Relaxed structures: NbS2

In NbS2, one Nb atom in 8 was replaced by Rh, La or Gd. All runs used one cell of 24 atoms, in which the atoms and the lattice relaxed.

NbS2 (P63/mmc), relaxed in optB88-vdW (CP2K):
{"group": "P6_3/mmc", "cell": {"a": 3.35, "c": 11.899}, "sites": [["Nb", "2b", 0, 0, 0.25], ["S", "4f", "1/3", "2/3", 0.1184]]}

Rh substituting for Nb in NbS2 (P63/mmc), 1 in 8, relaxed in rVV10 (our DFT code):
{"group": "P-6m2", "cell": {"a": 6.71, "c": 12.01}, "sites": [["Nb", "1b", 0, 0, 0.5], ["Nb", "3j", 0.0049, 0.5025, 0], ["Nb", "3k", 0.5048, 0.0095, 0.5], ["Rh", "1a", 0, 0, 0], ["S", "2h", "1/3", "2/3", 0.3708], ["S", "2i", "2/3", "1/3", 0.1309], ["S", "6n", 0.1651, 0.3302, 0.1301], ["S", "6n", 0.3317, 0.1659, 0.3679]]}

La substituting for Nb in NbS2 (P63/mmc), 1 in 8, relaxed in rVV10 (our DFT code):
{"group": "P-6m2", "cell": {"a": 6.951, "c": 11.962}, "sites": [["La", "1a", 0, 0, 0], ["Nb", "1b", 0, 0, 0.5], ["Nb", "3j", 0.0233, 0.5116, 0], ["Nb", "3k", 0.505, 0.0099, 0.5], ["S", "2h", "1/3", "2/3", 0.3749], ["S", "2i", "2/3", "1/3", 0.1247], ["S", "6n", 0.1832, 0.3664, 0.1386], ["S", "6n", 0.3315, 0.1658, 0.37]]}

La substituting for Nb in NbS2 (P63/mmc), 1 in 8, relaxed in optB88-vdW (CP2K):
{"group": "P-6m2", "cell": {"a": 6.896, "c": 11.877}, "sites": [["La", "1a", 0, 0, 0], ["Nb", "1b", 0, 0, 0.5], ["Nb", "3j", 0.0216, 0.5108, 0], ["Nb", "3k", 0.5031, 0.0062, 0.5], ["S", "2h", "1/3", "2/3", 0.3736], ["S", "2i", "2/3", "1/3", 0.1254], ["S", "6n", 0.1834, 0.3667, 0.139], ["S", "6n", 0.3326, 0.1663, 0.37]]}

Gd substituting for Nb in NbS2 (P63/mmc), 1 in 8, spin-polarized, relaxed in rVV10 (our DFT code):
{"group": "P-6m2", "cell": {"a": 6.884, "c": 11.955}, "sites": [["Gd", "1a", 0, 0, 0], ["Nb", "1b", 0, 0, 0.5], ["Nb", "3j", 0.0204, 0.5102, 0], ["Nb", "3k", 0.5045, 0.009, 0.5], ["S", "2h", "1/3", "2/3", 0.3738], ["S", "2i", "2/3", "1/3", 0.1256], ["S", "6n", 0.178, 0.3559, 0.137], ["S", "6n", 0.3315, 0.1658, 0.3692]]}
